Relaxed structures: HfPtSi2

Biaxial strain was applied to HfPtSi2 in the (001) plane. Positive strain is tensile. Indices refer to the conventional cell of the ordered crystal (Pmn21). The atoms and the rest of the lattice relaxed, so that the only stress is the imposed one.

HfPtSi2 (Pmn21), -1.2% biaxial strain in the (001) plane, relaxed in PBE (VASP):
{"group": "Pmn2_1", "cell": {"a": 4.054, "b": 5.701, "c": 5.365}, "sites": [["Hf", "2a", 0, 0.9085, 0.8645], ["Pt", "2a", 0, 0.3928, 0.6374], ["Si", "2a", 0, 0.3469, 0.1369], ["Si", "2a", 0, 0.7676, 0.3612]]}

HfPtSi2 (Pmn21), -2.4% biaxial strain in the (001) plane, relaxed in PBE (VASP):
{"group": "Pmn2_1", "cell": {"a": 4.005, "b": 5.632, "c": 5.451}, "sites": [["Hf", "2a", 0, 0.9069, 0.8646], ["Pt", "2a", 0, 0.3924, 0.6383], ["Si", "2a", 0, 0.3455, 0.136], ["Si", "2a", 0, 0.7667, 0.3611]]}

HfPtSi2 (Pmn21), -3.6% biaxial strain in the (001) plane, relaxed in PBE (VASP):
{"group": "Pmn2_1", "cell": {"a": 3.956, "b": 5.562, "c": 5.575}, "sites": [["Hf", "2a", 0, 0.9048, 0.865], ["Pt", "2a", 0, 0.3915, 0.6405], ["Si", "2a", 0, 0.3436, 0.1332], ["Si", "2a", 0, 0.7646, 0.3612]]}

HfPtSi2 (Pmn21), -3.6% biaxial strain in the (001) plane, other dimensions held, relaxed in PBE (VASP):
{"group": "Pmn2_1", "cell": {"a": 3.956, "b": 5.562, "c": 5.295}, "sites": [["Hf", "2a", 0, 0.9074, 0.8661], ["Pt", "2a", 0, 0.3915, 0.6351], ["Si", "2a", 0, 0.3445, 0.1356], ["Si", "2a", 0, 0.7691, 0.3631]]}
